Orthorhombic LaPtGa2 from first principles

The starting structure is that of LaNiGa2 (Cmmm), with Ni replaced by Pt.

Method
r2SCAN: meta-GGA DFT (VASP), gave the structure
HSE06: hybrid DFT (VASP), at the r2SCAN geometry
PBEsol: plane-wave DFT (VASP), relaxed for itself
PET-OMat-S: machine-learned potential, relaxed for itself

Computing times, on virtual CPUs of a shared AMD EPYC server
Method | k-points | One run
r2SCAN (VASP) | 9×9×9 | 5 min on 16 CPUs
PBEsol (VASP) | 9×9×9 | 3 min on 6 CPUs
rMS-RPBEl (VASP) | 9×9×9 | 3 min on 16 CPUs
HSE06 (VASP) | 8×8×8 | 3.3 h on 16 CPUs
HSEsol (VASP) | 8×8×8 | 5.8 h on 16 CPUs
PET-OMat-S | n/a | under 1 s on 1 CPU
One run is the wall time to compute the 8-atom cell from scratch, at fixed geometry with those k-points, plus any analysis of its bands, orbitals and charges, which differs between methods. HSE06 (VASP) takes its exact exchange from every second k-point along each axis. HSEsol (VASP) takes its exact exchange from every second k-point along each axis.

HSE06 tends to make a metal's bands too wide and its moments too large, so a GGA is often nearer to measurement. The density of states is a broadened average over interpolated bands, and can be 20% or more from the value at the Fermi level itself. The k-mesh alone can make changes of about 3% in the density of states, so its trend here is hardly resolved.

Structure
The crystal is orthorhombic (Cmmm). Its primitive cell in POSCAR format:
LaPtGa2
1.0
0 4.3003 0
4.3175 0 0
0 2.1501 -9.1759
Ga La Pt
4 2 2
Direct
0.5 0 0
0 0.5 0
0.7141 0.5 0.5718
0.2859 0.5 0.4282
0.8574 0 0.2853
0.1426 0 0.7147
0.5785 0.5 0.843
0.4215 0.5 0.157

Properties
Method | Formation energy (eV/atom) | Volume per atom (Å³) | Bulk modulus (GPa) | Density of states at E_F (states/eV per atom)
r2SCAN | −0.977 | 21.30 | n/a | 0.49
HSE06 | n/a | n/a | n/a | 0.35
PBEsol | −0.876 | 20.78 | n/a | 0.56
PET-OMat-S | −0.846 | 21.70 | 87 | n/a

It has no band gap in r2SCAN. It has none in HSE06 or HSEsol either.

Stability
At 0 K, PET-OMat-S finds it unstable, with imaginary vibration in a supercell of 32 atoms (down to 42i cm⁻¹).